Relaxed structures: In4AlGaAs4Sb2

A uniaxial stress strained In4AlGaAs4Sb2 along [1-100]. Positive strain is tensile. The atoms and the rest of the lattice relaxed, so that the only stress is the imposed one.

In4AlGaAs4Sb2 (P3m1), relaxed in PBEsol (VASP):
{"group": "P3m1", "cell": {"a": 4.323, "c": 21.116}, "sites": [["Al", "1a", 0, 0, 0.9519], ["As", "1a", 0, 0, 0.3361], ["As", "1a", 0, 0, 0.8356], ["As", "1c", "2/3", "1/3", 0.1699], ["As", "1c", "2/3", "1/3", 0.6696], ["Ga", "1a", 0, 0, 0.4521], ["In", "1b", "1/3", "2/3", 0.1283], ["In", "1b", "1/3", "2/3", 0.6282], ["In", "1c", "2/3", "1/3", 0.2946], ["In", "1c", "2/3", "1/3", 0.7944], ["Sb", "1b", "1/3", "2/3", 0.4944], ["Sb", "1b", "1/3", "2/3", 0.9947]]}

In4AlGaAs4Sb2 (P3m1), relaxed in r2SCAN (VASP):
{"group": "P3m1", "cell": {"a": 4.334, "c": 21.167}, "sites": [["Al", "1a", 0, 0, 0.9518], ["As", "1a", 0, 0, 0.3362], ["As", "1a", 0, 0, 0.836], ["As", "1c", "2/3", "1/3", 0.17], ["As", "1c", "2/3", "1/3", 0.6697], ["Ga", "1a", 0, 0, 0.4523], ["In", "1b", "1/3", "2/3", 0.1282], ["In", "1b", "1/3", "2/3", 0.628], ["In", "1c", "2/3", "1/3", 0.2949], ["In", "1c", "2/3", "1/3", 0.7944], ["Sb", "1b", "1/3", "2/3", 0.4941], ["Sb", "1b", "1/3", "2/3", 0.9944]]}

In4AlGaAs4Sb2 (P3m1), -0.8% uniaxial strain along [1-100], relaxed in PBEsol (VASP):
{"group": "Cm", "cell": {"a": 7.428, "b": 4.34, "c": 21.142, "beta": 90.21}, "sites": [["Al", "2a", 0.1659, 0.5, 0.0482], ["As", "2a", 0.1673, 0.5, 0.1643], ["As", "2a", 0.1678, 0.5, 0.6638], ["As", "2a", 0.3338, 0, 0.3303], ["As", "2a", 0.334, 0, 0.83], ["Ga", "2a", 0.1653, 0.5, 0.548], ["In", "2a", 0.3328, 0, 0.2057], ["In", "2a", 0.333, 0, 0.7054], ["In", "2a", 0.4994, 0.5, 0.3719], ["In", "2a", 0.4995, 0.5, 0.8718], ["Sb", "2a", 0.0005, 0, 0.0052], ["Sb", "2a", 0.0005, 0, 0.5055]]}

In4AlGaAs4Sb2 (P3m1), -1.6% uniaxial strain along [1-100], relaxed in PBEsol (VASP):
{"group": "Cm", "cell": {"a": 7.368, "b": 4.353, "c": 21.172, "beta": 90.44}, "sites": [["Al", "2a", 0.1654, 0.5, 0.0483], ["As", "2a", 0.1677, 0.5, 0.1642], ["As", "2a", 0.1683, 0.5, 0.6637], ["As", "2a", 0.3343, 0, 0.3302], ["As", "2a", 0.3346, 0, 0.8299], ["Ga", "2a", 0.1649, 0.5, 0.5481], ["In", "2a", 0.3323, 0, 0.2058], ["In", "2a", 0.3326, 0, 0.7055], ["In", "2a", 0.499, 0.5, 0.372], ["In", "2a", 0.4991, 0.5, 0.8719], ["Sb", "2a", 0.0009, 0, 0.5054], ["Sb", "2a", 0.0009, 0, 0.005]]}

In4AlGaAs4Sb2 (P3m1), -2.4% uniaxial strain along [1-100], relaxed in PBEsol (VASP):
{"group": "Cm", "cell": {"a": 7.309, "b": 4.367, "c": 21.2, "beta": 90.68}, "sites": [["Al", "2a", 0.1649, 0.5, 0.0484], ["As", "2a", 0.1683, 0.5, 0.1641], ["As", "2a", 0.1688, 0.5, 0.6636], ["As", "2a", 0.3348, 0, 0.3302], ["As", "2a", 0.3351, 0, 0.8298], ["Ga", "2a", 0.1644, 0.5, 0.5482], ["In", "2a", 0.3318, 0, 0.2059], ["In", "2a", 0.3321, 0, 0.7056], ["In", "2a", 0.4984, 0.5, 0.3722], ["In", "2a", 0.4987, 0.5, 0.872], ["Sb", "2a", 0.0012, 0, 0.5053], ["Sb", "2a", 0.0014, 0, 0.0049]]}

In4AlGaAs4Sb2 (P3m1), -2.4% uniaxial strain along [1-100], relaxed in r2SCAN (VASP):
{"group": "Cm", "cell": {"a": 7.326, "b": 4.374, "c": 21.251, "beta": 90.67}, "sites": [["Al", "2a", 0.1639, 0.5, 0.0484], ["As", "2a", 0.167, 0.5, 0.1638], ["As", "2a", 0.1693, 0.5, 0.6634], ["As", "2a", 0.3341, 0, 0.3301], ["As", "2a", 0.3344, 0, 0.8297], ["Ga", "2a", 0.1678, 0.5, 0.548], ["In", "2a", 0.3308, 0, 0.2059], ["In", "2a", 0.333, 0, 0.7054], ["In", "2a", 0.4981, 0.5, 0.3723], ["In", "2a", 0.4983, 0.5, 0.8721], ["Sb", "2a", 0, 0, 0.0053], ["Sb", "2a", 0.0033, 0, 0.5056]]}

In4AlGaAs4Sb2 (P3m1), -2.4% uniaxial strain along [1-100], other dimensions held, relaxed in PBEsol (VASP):
{"group": "Cm", "cell": {"a": 7.308, "b": 4.323, "c": 21.116, "beta": 90.0}, "sites": [["Al", "2a", 0.1654, 0.5, 0.9516], ["As", "2a", 0.1681, 0.5, 0.8359], ["As", "2a", 0.1685, 0.5, 0.3365], ["As", "2a", 0.3345, 0, 0.6698], ["As", "2a", 0.3347, 0, 0.1703], ["Ga", "2a", 0.165, 0.5, 0.4519], ["In", "2a", 0.3317, 0, 0.794], ["In", "2a", 0.3319, 0, 0.2943], ["In", "2a", 0.4982, 0.5, 0.6277], ["In", "2a", 0.4983, 0.5, 0.128], ["Sb", "2a", 0.0018, 0, 0.4947], ["Sb", "2a", 0.0018, 0, 0.9952]]}
